Relaxed structures: Sr4Ga3Ge

One point defect at a time was put into Sr4Ga3Ge: Ga vacancy (site 2 of 3); Ga-on-Ge antisite; O interstitial. The perfect cell has 32 atoms. Its lattice was held, and the atoms relaxed.

A neutral Ga vacancy (site 2 of 3) in Sr4Ga3Ge (Pmm2), 32-atom cell, relaxed in r2SCAN:
{"group": "Fmm2", "cell": {"a": 9.499, "b": 17.431, "c": 23.651}, "sites": [["Ga", "4a", 0, 0, 0.8519], ["Ga", "8b", 0.25, 0.25, 0.097], ["Ga", "8c", 0, 0.2455, 0.8492], ["Ga", "8d", 0.2472, 0, 0.1011], ["Ga", "16e", 0.2481, 0.1241, 0.5418], ["Ge", "8c", 0, 0.123, 0.7866], ["Ge", "8c", 0, 0.1336, 0.2853], ["Sr", "4a", 0, 0, 0.5049], ["Sr", "4a", 0, 0, 0.9976], ["Sr", "8b", 0.25, 0.25, 0.2484], ["Sr", "8c", 0, 0.1241, 0.6439], ["Sr", "8c", 0, 0.1251, 0.1426], ["Sr", "8c", 0, 0.2495, 0.9981], ["Sr", "8d", 0.2349, 0, 0.2545], ["Sr", "16e", 0.2446, 0.1268, 0.3862]]}

A neutral Ga vacancy (site 2 of 3) in Sr4Ga3Ge (Pmm2), 32-atom cell, relaxed in PBEsol:
{"group": "Fmm2", "cell": {"a": 9.333, "b": 17.283, "c": 23.47}, "sites": [["Ga", "4a", 0, 0, 0.6481], ["Ga", "8b", 0.25, 0.25, 0.4022], ["Ga", "8c", 0, 0.2459, 0.6501], ["Ga", "8d", 0.2471, 0, 0.3987], ["Ga", "16e", 0.2484, 0.1242, 0.9591], ["Ge", "8c", 0, 0.1229, 0.7136], ["Ge", "8c", 0, 0.1328, 0.2144], ["Sr", "4a", 0, 0, 0.5029], ["Sr", "4a", 0, 0, 0.996], ["Sr", "8b", 0.25, 0.25, 0.2519], ["Sr", "8c", 0, 0.1241, 0.856], ["Sr", "8c", 0, 0.1251, 0.357], ["Sr", "8c", 0, 0.2493, 0.5022], ["Sr", "8d", 0.2355, 0, 0.246], ["Sr", "16e", 0.2448, 0.1265, 0.1129]]}

A neutral Ga-on-Ge antisite in Sr4Ga3Ge (Pmm2), 32-atom cell, relaxed in r2SCAN:
{"group": "Fmm2", "cell": {"a": 9.499, "b": 17.431, "c": 23.651}, "sites": [["Ga", "4a", 0, 0, 0.1631], ["Ga", "8b", 0.25, 0.25, 0.4172], ["Ga", "8c", 0, 0.1246, 0.225], ["Ga", "8c", 0, 0.1249, 0.7263], ["Ga", "8d", 0.25, 0, 0.9162], ["Ga", "16e", 0.2493, 0.125, 0.4737], ["Ge", "4a", 0, 0, 0.6611], ["Ge", "8c", 0, 0.2493, 0.6617], ["Sr", "4a", 0, 0, 0.0156], ["Sr", "4a", 0, 0, 0.5168], ["Sr", "8b", 0.25, 0.25, 0.2633], ["Sr", "8c", 0, 0.1251, 0.374], ["Sr", "8c", 0, 0.1259, 0.8742], ["Sr", "8c", 0, 0.2496, 0.0172], ["Sr", "8d", 0.2465, 0, 0.7649], ["Sr", "16e", 0.2488, 0.1256, 0.625]]}

A neutral Ga-on-Ge antisite in Sr4Ga3Ge (Pmm2), 32-atom cell, relaxed in PBEsol:
{"group": "Fmm2", "cell": {"a": 9.333, "b": 17.283, "c": 23.47}, "sites": [["Ga", "4a", 0, 0, 0.3369], ["Ga", "8b", 0.25, 0.25, 0.0837], ["Ga", "8c", 0, 0.1249, 0.7736], ["Ga", "8c", 0, 0.125, 0.2748], ["Ga", "8d", 0.2498, 0, 0.5844], ["Ga", "16e", 0.2493, 0.125, 0.0257], ["Ge", "4a", 0, 0, 0.8391], ["Ge", "8c", 0, 0.2493, 0.8384], ["Sr", "4a", 0, 0, 0.4838], ["Sr", "4a", 0, 0, 0.9828], ["Sr", "8b", 0.25, 0.25, 0.2358], ["Sr", "8c", 0, 0.125, 0.1265], ["Sr", "8c", 0, 0.1259, 0.6262], ["Sr", "8c", 0, 0.2496, 0.4825], ["Sr", "8d", 0.2463, 0, 0.7344], ["Sr", "16e", 0.2489, 0.1257, 0.8756]]}

A neutral O interstitial in Sr4Ga3Ge (Pmm2), 32-atom cell, relaxed in r2SCAN:
33
Lattice="0 -9.4986 0 8.7157 -4.7493 0 0 4.7493 11.8257" pbc="T T T"
Ge 6.554 -11.919 0.829
Ge 2.177 -7.155 0.776
Ge 6.519 -7.155 0.776
Ge 2.143 -2.421 0.829
Ga 0.004 -7.151 2.349
Ga 8.692 -7.151 2.349
Ga 4.348 -7.149 2.311
Ga 4.348 -2.425 2.352
Sr 6.524 -9.526 3.205
Sr 2.163 -4.778 3.217
Sr 6.533 -4.778 3.217
Sr 2.172 -0.028 3.205
Sr 4.348 -7.168 5.769
Sr 0.011 -7.123 5.832
Sr 8.685 -7.123 5.832
Sr 4.348 -2.476 5.827
Ga 6.53 -9.467 6.842
Ga 2.112 -4.724 6.773
Ga 6.585 -4.724 6.773
Ga 2.166 0.032 6.842
Ga 4.348 -4.674 8.056
Ga 4.348 -0.099 8.129
Ga 0.007 -4.751 8.219
Ga 8.689 -4.751 8.219
Sr 6.399 -7.05 9.242
Sr 2.1 -2.32 9.198
Sr 6.597 -2.32 9.198
Sr 2.297 2.449 9.242
O 4.348 -5.862 9.577
Sr 4.348 -4.855 11.733
Sr 8.701 -9.511 11.773
Sr 8.711 -4.761 11.773
Sr 4.348 -0.03 11.774

A neutral O interstitial in Sr4Ga3Ge (Pmm2), 32-atom cell, relaxed in PBEsol:
33
Lattice="0 -9.3332 0 8.6414 -4.6666 0 0 4.6666 11.735" pbc="T T T"
Ge 6.498 -11.709 0.818
Ge 2.156 -7.027 0.768
Ge 6.466 -7.027 0.768
Ge 2.125 -2.376 0.818
Ga 0.003 -7.027 2.334
Ga 4.311 -7.022 2.299
Ga 8.619 -7.027 2.334
Ga 4.311 -2.385 2.331
Sr 6.467 -9.357 3.202
Sr 2.146 -4.697 3.207
Sr 6.476 -4.697 3.207
Sr 2.155 -0.024 3.202
Sr 4.311 -7.025 5.727
Sr 0.009 -6.996 5.772
Sr 8.613 -6.996 5.772
Sr 4.311 -2.436 5.775
Ga 2.093 -4.648 6.713
Ga 6.529 -4.648 6.713
Ga 6.471 -9.311 6.759
Ga 2.151 0.023 6.759
Ga 4.311 -4.555 8.026
Ga 4.311 -0.107 8.08
Ga 0.007 -4.66 8.161
Ga 8.615 -4.66 8.161
Sr 2.082 -2.271 9.138
Sr 6.54 -2.271 9.138
Sr 6.35 -6.946 9.174
Sr 2.272 2.387 9.174
O 4.311 -5.797 9.515
Sr 4.311 -4.76 11.635
Sr 8.63 -9.345 11.672
Sr 8.633 -4.679 11.672
Sr 4.311 -0.029 11.666
